Relaxed structures: NaBiW2O8

In NaBiW2O8, every O atom was replaced by S or Se. Each began in the structure of NaBiW2O8, and the atoms and the lattice relaxed within its symmetry.

NaBiW2O8 (C2/m), relaxed in PBEsol (VASP):
{"group": "C2/m", "cell": {"a": 10.15, "b": 10.884, "c": 7.277, "beta": 127.21}, "sites": [["Bi", "4g", 0, 0.2096, 0], ["Na", "4i", 0.2028, 0, 0.5051], ["O", "4i", 0.0179, 0.5, 0.3386], ["O", "4i", 0.0611, 0, 0.8539], ["O", "8j", 0.0539, 0.2398, 0.3606], ["O", "8j", 0.175, 0.3736, 0.0931], ["O", "8j", 0.2237, 0.378, 0.7548], ["W", "4h", 0, 0.3404, 0.5], ["W", "4i", 0.2145, 0.5, 0.9711]]}

NaBiW2S8 (C2/m), unstable to distortion according to a learned potential, relaxed in PBEsol (VASP):
{"group": "C2/m", "cell": {"a": 12.02, "b": 12.82, "c": 8.53, "beta": 125.85}, "sites": [["Bi", "4g", 0, 0.1762, 0], ["Na", "4i", 0.2066, 0, 0.5395], ["S", "4i", 0.0192, 0.5, 0.3293], ["S", "4i", 0.0499, 0, 0.8445], ["S", "8j", 0.0751, 0.2344, 0.3759], ["S", "8j", 0.1741, 0.3659, 0.1062], ["S", "8j", 0.2256, 0.3806, 0.7593], ["W", "4h", 0, 0.3399, 0.5], ["W", "4i", 0.2078, 0.5, 0.98]]}

NaBiW2S8 (C2/m), unstable to distortion according to a learned potential, relaxed in r2SCAN (VASP):
{"group": "C2/m", "cell": {"a": 12.161, "b": 13.276, "c": 8.637, "beta": 126.37}, "sites": [["Bi", "4g", 0, 0.1631, 0], ["Na", "4i", 0.21, 0, 0.5465], ["S", "4i", 0.02, 0.5, 0.3291], ["S", "4i", 0.0469, 0, 0.8443], ["S", "8j", 0.0658, 0.2392, 0.3685], ["S", "8j", 0.1849, 0.3702, 0.1102], ["S", "8j", 0.2261, 0.3823, 0.7552], ["W", "4h", 0, 0.3401, 0.5], ["W", "4i", 0.2021, 0.5, 0.9729]]}

NaBiW2Se8 (C2/m), unstable to distortion according to a learned potential, relaxed in PBEsol (VASP):
{"group": "C2/m", "cell": {"a": 12.617, "b": 13.315, "c": 8.887, "beta": 125.62}, "sites": [["Bi", "4g", 0, 0.1741, 0], ["Na", "4i", 0.2049, 0, 0.5433], ["Se", "4i", 0.0205, 0.5, 0.3278], ["Se", "4i", 0.0491, 0, 0.8374], ["Se", "8j", 0.0825, 0.2315, 0.3824], ["Se", "8j", 0.1684, 0.3636, 0.1097], ["Se", "8j", 0.2249, 0.3804, 0.7647], ["W", "4h", 0, 0.3398, 0.5], ["W", "4i", 0.2084, 0.5, 0.9872]]}

NaBiW2Se8 (C2/m), unstable to distortion according to a learned potential, relaxed in r2SCAN (VASP):
{"group": "C2/m", "cell": {"a": 12.78, "b": 13.834, "c": 9.017, "beta": 126.32}, "sites": [["Bi", "4g", 0, 0.1634, 0], ["Na", "4i", 0.2103, 0, 0.55], ["Se", "4i", 0.0196, 0.5, 0.3284], ["Se", "4i", 0.0449, 0, 0.8384], ["Se", "8j", 0.0725, 0.2382, 0.3734], ["Se", "8j", 0.181, 0.3674, 0.1124], ["Se", "8j", 0.2261, 0.3821, 0.7616], ["W", "4h", 0, 0.341, 0.5], ["W", "4i", 0.2057, 0.5, 0.9812]]}
